Crystal record: Sc2BN3 (I4/mmm)

This crystal was built from Sc2AlN3 (I4/mmm; itself made from ScN by substitution) by replacing Al by B.

We optimised the atoms and lattice with plane-wave PBE in VASP, keeping the symmetry. For comparison we relaxed it with the machine-learned potential PET-MAD-S 1.6.

Computing times, on virtual CPUs of a shared server
Method | k-points | One run
PBE (VASP) | 11×11×11 | 1.9 min on 1 CPU
PET-MAD-S 1.6 | n/a | under 1 s on 1 CPU
One run is the wall time to compute the 6-atom cell from scratch, at fixed geometry with those k-points, plus any analysis of its bands, orbitals and charges, which differs between methods.

The cell's proportions changed by 24% as it relaxed. A machine-learned potential finds that this structure, once disturbed, distorts and gains at least 529 meV per atom. The density of states is a broadened average over interpolated bands, and can be 20% or more from the value at the Fermi level itself.

Property | PBE | PET-MAD-S 1.6
Formation energy (eV/atom) | −0.788 | −0.978
Volume per atom (Å³) | 10.84 | 10.76
Bulk modulus (GPa) | 118 | 125
Density of states at E_F (states/eV per atom) | 0.05 | n/a
Shear modulus (GPa) | 79 | 87

It has no band gap in PBE, and the states at the Fermi level are mainly N p and Sc d.

At 0 K, PET-MAD-S 1.6 finds it unstable, with imaginary vibration at the zone centre (down to 446i cm⁻¹).

data_Sc2BN3
_symmetry_space_group_name_H-M 'I4/mmm'
_symmetry_Int_Tables_number 139
_cell_length_a 3.375
_cell_length_b 3.375
_cell_length_c 11.413
_cell_angle_alpha 90
_cell_angle_beta 90
_cell_angle_gamma 90
loop_
_atom_site_label
_atom_site_fract_x
_atom_site_fract_y
_atom_site_fract_z
N1 0 0 0.5
N2 0 0 0.1306
B1 0 0 0
Sc1 0 0 0.3395